Relaxed structures: Zn5S4Se

Films of Zn5S4Se with (11-20) faces were cut to different thicknesses. Each has the bulk's composition, and bare surfaces. Indices refer to the conventional cell of the ordered crystal (R3m). On the cubic axes of the simpler crystal in which S and Se aren't told apart, (11-20) is of the type {110}. The in-plane lattice was held at the bulk's, and all atoms relaxed.

The (11-20) surface of Zn5S4Se (R3m), 3.9 Å film, relaxed in PBE (VASP):
20
Lattice="16.0525 0 0 -0.9434 6.674 0 0 0 14.9458" pbc="T T F"
Se 1.756 3.824 6.175
S 14.957 1.083 6.396
S 8.356 2.509 6.402
S 11.186 5.126 6.404
S 4.593 6.555 6.391
Zn -0.364 3.135 7.119
Zn 12.886 0.475 7.163
Zn 6.286 1.9 7.173
Zn 9.113 4.528 7.172
Zn 2.527 5.905 7.152
Zn 9.585 1.191 7.774
Zn 2.999 2.568 7.794
Zn 12.414 3.812 7.783
Zn 5.815 5.237 7.772
Zn -0.836 6.472 7.827
S 11.658 1.789 8.542
S 7.884 5.846 8.544
S 5.065 3.218 8.555
S 14.486 4.42 8.55
Se 2.228 0.487 8.771

The (11-20) surface of Zn5S4Se (R3m), 5.8 Å film, relaxed in PBE (VASP):
30
Lattice="16.0525 0 0 -0.9434 6.674 0 0 0 16.8916" pbc="T T F"
Se 1.882 3.648 6.232
S 15.012 1.017 6.412
S 8.475 2.39 6.418
S 11.284 5.033 6.418
S 4.767 6.397 6.407
Zn 2.593 5.86 6.815
Zn 12.852 0.496 6.899
Zn 6.313 1.864 6.904
Zn -0.385 3.157 6.878
Zn 9.119 4.522 6.903
Zn 15.822 0.111 8.446
Se 2.244 0.44 8.446
Zn 9.314 1.483 8.446
S 11.675 1.78 8.446
Zn 2.744 2.868 8.446
S 5.12 3.145 8.446
Zn 12.127 4.127 8.446
S 14.497 4.425 8.446
Zn 5.578 5.492 8.446
S 7.939 5.805 8.446
Zn 12.852 0.496 9.992
Zn 6.313 1.864 9.987
Zn -0.385 3.157 10.013
Zn 9.119 4.522 9.989
Zn 2.593 5.86 10.076
S 15.012 1.017 10.48
S 8.475 2.39 10.474
S 11.284 5.033 10.474
S 4.767 6.397 10.485
Se 1.882 3.648 10.659

The (11-20) surface of Zn5S4Se (R3m), 7.8 Å film, relaxed in PBE (VASP):
40
Lattice="16.0525 0 0 -0.9434 6.674 0 0 0 18.8374" pbc="T T F"
Se 1.863 3.663 6.137
S 15.013 1.017 6.399
S 8.49 2.381 6.403
S 11.276 5.036 6.402
S 4.768 6.401 6.387
Zn 2.614 5.823 6.873
Zn 12.883 0.463 6.995
Zn 6.355 1.836 6.991
Zn -0.347 3.129 6.958
Zn 9.145 4.483 7.001
Zn 2.822 2.797 8.226
Zn 15.888 0.049 8.322
Zn 9.375 1.411 8.327
Zn 12.179 4.064 8.316
Zn 5.616 5.442 8.33
Se 2.289 0.405 8.494
S 11.715 1.74 8.512
S 5.159 3.113 8.488
S 14.524 4.388 8.49
S 7.962 5.762 8.509
S 14.995 1.051 10.348
S 8.434 2.425 10.328
Se 1.817 3.742 10.343
S 11.243 5.077 10.325
S 4.687 6.45 10.349
Zn 12.651 0.727 10.521
Zn 6.088 2.105 10.507
Zn 15.416 3.386 10.515
Zn 8.903 4.748 10.51
Zn 2.35 6.134 10.611
Zn 9.617 1.146 11.836
Zn 12.412 3.8 11.842
Zn 5.883 5.173 11.846
Zn -0.819 6.466 11.88
Zn 3.086 2.486 11.964
S 11.748 1.699 12.435
S 14.542 4.354 12.439
S 8.018 5.718 12.435
S 5.24 3.064 12.45
Se 2.335 0.326 12.701
